Crystal record: Ag3Bi2SbS6 (P-3m1)

The starting structure is that of AgBiS2 (P-3m1), with 1/3 of the Bi replaced by Sb in one ordered arrangement.

The geometry is from PBE (GPAW, 550 eV cutoff) under symmetry constraints. Single-point runs followed with the hybrid HSEsol (VASP) and all-electron PBEsol+SOC (FLEUR).

Computing times, on virtual CPUs of a shared server
Method | k-points | One run
PBE (GPAW) | 7×7×1 | 2.3 min on 2 CPUs
PBEsol+SOC (FLEUR) | 7×7×1 | not given
r2SCAN+D3(BJ) (VASP) | 7×7×1 | not given
HSEsol (VASP) | 4×4×1 | not given
One run is the wall time to compute the 12-atom cell from scratch, at fixed geometry with those k-points, plus any analysis of its bands, orbitals and charges, which differs between methods.

A machine-learned potential finds that this structure, once disturbed, distorts and gains at least 22 meV per atom. The formation energy's elemental references include the S8 molecule.

The crystal is trigonal (P-3m1). Its primitive cell in fractional coordinates:
a, b, c = 4.021, 4.021, 19.016 Å; α, β, γ = 90°, 90°, 120°
S 0.6667 0.3333 0.5855
S 0 0 0.7478
S 0.3333 0.6667 0.9224
S 0 0 0.2488
S 0.6667 0.3333 0.0845
S 0.3333 0.6667 0.4109
Ag 0.3333 0.6667 0.6667
Ag 0.6667 0.3333 0.3294
Ag 0 0 0.0039
Sb 0.3333 0.6667 0.1667
Bi 0.6667 0.3333 0.8351
Bi 0 0 0.4983

Ag has 6 S at 2.78 to 2.79 Å; Bi has 6 S at 2.85 Å; Sb has 6 S at 2.80 Å.

At 0 K, PBE in the program VASP finds it unstable, with imaginary vibration at the zone centre (down to 75i cm⁻¹).

Property | Method and value
Band gap (eV) | PBE gives 0.21, HSEsol gives 0.71, PBEsol+SOC gives 0.12
Formation energy (eV/atom) | PBE gives −0.206
Volume per atom (Å³) | PBE gives 22.18

Local-orbital LDA in the program CP2K disagrees on the volume per atom, giving 20.52 Å³.